Relaxed structures: PbMgSSe

In PbMgSSe, every Pb atom was replaced by Cd, Sn or Hg. Each began in the structure of PbMgSSe, and the atoms and the lattice relaxed within its symmetry.

PbMgSSe (Pmm2), unstable to distortion according to a learned potential, relaxed in PBE (GPAW):
{"group": "Pmm2", "cell": {"a": 4.278, "b": 4.528, "c": 6.427}, "sites": [["Mg", "1b", 0, 0.5, 0.24], ["Pb", "1c", 0.5, 0, 0.7662], ["S", "1d", 0.5, 0.5, 0.0417], ["Se", "1a", 0, 0, 0.4521]]}

SnMgSSe (Pmm2), unstable to distortion according to a learned potential, relaxed in r2SCAN (VASP):
{"group": "Pmm2", "cell": {"a": 4.086, "b": 5.556, "c": 4.201}, "sites": [["Mg", "1b", 0, 0.5, 0.2824], ["S", "1d", 0.5, 0.5, 0.9342], ["Se", "1a", 0, 0, 0.3949], ["Sn", "1c", 0.5, 0, 0.8885]]}

SnMgSSe (Pmm2), unstable to distortion according to a learned potential, relaxed in PBEsol (VASP):
{"group": "Pmm2", "cell": {"a": 4.025, "b": 5.54, "c": 4.094}, "sites": [["Mg", "1b", 0, 0.5, 0.3037], ["S", "1d", 0.5, 0.5, 0.9108], ["Se", "1a", 0, 0, 0.395], ["Sn", "1c", 0.5, 0, 0.8904]]}

SnMgSSe (Pmm2), unstable to distortion according to a learned potential, relaxed in PBE (GPAW):
{"group": "Pmm2", "cell": {"a": 4.113, "b": 5.589, "c": 4.239}, "sites": [["Mg", "1b", 0, 0.5, 0.2781], ["S", "1d", 0.5, 0.5, 0.9357], ["Se", "1a", 0, 0, 0.3963], ["Sn", "1c", 0.5, 0, 0.8898]]}

SnMgSSe (Pmm2), held on the lattice of PbMgSSe, relaxed in r2SCAN (VASP):
{"group": "Pmm2", "cell": {"a": 4.228, "b": 4.477, "c": 6.429}, "sites": [["Mg", "1b", 0, 0.5, 0.2396], ["S", "1d", 0.5, 0.5, 0.0372], ["Se", "1a", 0, 0, 0.4568], ["Sn", "1c", 0.5, 0, 0.7664]]}

SnMgSSe (Pmm2), held on the lattice of PbMgSSe, relaxed in PBEsol (VASP):
{"group": "Pmm2", "cell": {"a": 4.222, "b": 4.496, "c": 6.319}, "sites": [["Mg", "1b", 0, 0.5, 0.2395], ["S", "1d", 0.5, 0.5, 0.0338], ["Se", "1a", 0, 0, 0.458], ["Sn", "1c", 0.5, 0, 0.7687]]}

SnMgSSe (Pmm2), held on the lattice of PbMgSSe, relaxed in PBE (GPAW):
{"group": "Pmm2", "cell": {"a": 4.278, "b": 4.528, "c": 6.428}, "sites": [["Mg", "1b", 0, 0.5, 0.2388], ["S", "1d", 0.5, 0.5, 0.036], ["Se", "1a", 0, 0, 0.4583], ["Sn", "1c", 0.5, 0, 0.7669]]}
